Relaxed structures: NaBa3N

In NaBa3N, a fraction x of the N atoms was replaced by P. Every composition used one cell of 10 atoms with 2 of these sites, and the atoms and the lattice relaxed.

Na2Ba6PN (P-3m1), relaxed in PBEsol (VASP):
{"group": "P-3m1", "cell": {"a": 8.447, "c": 7.42}, "sites": [["Ba", "6i", 0.1498, 0.2996, 0.7188], ["N", "1b", 0, 0, 0.5], ["Na", "2d", "1/3", "2/3", 0.2471], ["P", "1a", 0, 0, 0]]}

NaBa3P (P63/mmc), relaxed in PBEsol (VASP):
{"group": "P6_3/mmc", "cell": {"a": 8.756, "c": 7.715}, "sites": [["Ba", "6h", 0.1572, 0.3144, 0.75], ["Na", "2c", "1/3", "2/3", 0.25], ["P", "2a", 0, 0, 0]]}
